Crystal record: Ni6Cu2Sn4BiSb (P1)

This crystal was built from Ni3AuSn2Sb (Cm; itself made from Ni3Sn4 by substitution) by replacing 50% of the Sb by Bi in an ordered pattern, then replacing Au by Cu.

The geometry is from r2SCAN (our DFT code, 500 eV cutoff). Single-point runs followed with the hybrid HSE06 (our DFT code). Values from PBEsol (our DFT code) and the machine-learned potential PET-OMat-S follow a separate relaxation.

Computing times, on virtual CPUs of a shared AMD EPYC server
Method | k-points | One run
r2SCAN (our DFT code) | 6×5×5 | 3 min on 2 CPUs
r2SCAN (VASP) | 6×5×5 | not given
PBEsol (our DFT code) | 6×5×5 | 4.6 min on 1 CPU
r2SCAN (our DFT code, second run) | 6×5×5 | 2.5 min on 2 CPUs
HSE06 (our DFT code) | 6×5×5 | 2 min on 12 CPUs
PET-OMat-S | n/a | under 1 s on 1 CPU
One run is the wall time to compute the 14-atom cell from scratch, at fixed geometry with those k-points, plus any analysis of its bands, orbitals and charges, which differs between methods.

The properties listed below are for a state with no moment on Ni. HSE06 tends to make a metal's bands too wide and its moments too large, so a GGA is often nearer to measurement. The density of states is a broadened average over interpolated bands, and can be 20% or more from the value at the Fermi level itself.

Method | Formation energy (eV/atom) | Volume per atom (Å³) | Bulk modulus (GPa) | Density of states within 0.4 eV of E_F (states/eV per atom)
r2SCAN | −0.044 | 16.98 | n/a | 0.45
HSE06 | n/a | n/a | n/a | 0.32
PBEsol | −0.117 | 16.66 | n/a | 0.48
PET-OMat-S | −0.090 | 17.37 | 99 | n/a

It has no band gap in r2SCAN. It has none in HSE06 either.

At 0 K, PET-OMat-S finds no imaginary vibration at the zone centre.

The crystal is triclinic (P1). Its primitive cell in POSCAR format:
Ni6Cu2Sn4BiSb
1.0
-2.0186 6.0025 0.0546
-4.0439 -1.6187 4.8853
4.0386 -1.616 4.8822
Ni Sn Bi Sb Cu
6 4 1 1 2
Direct
0.0062 0.0118 0.0058
0.0057 0.5035 0.5155
0.5921 0.9188 0.7237
0.5861 0.4291 0.2143
0.423 0.0578 0.2641
0.4238 0.5524 0.7695
0.8359 0.1479 0.5641
0.8579 0.6351 0.0662
0.6048 0.6684 0.4714
0.6051 0.1671 0.9685
0.1456 0.8972 0.47
0.1576 0.389 0.9686
0.3752 0.3136 0.4958
0.381 0.8083 0.0025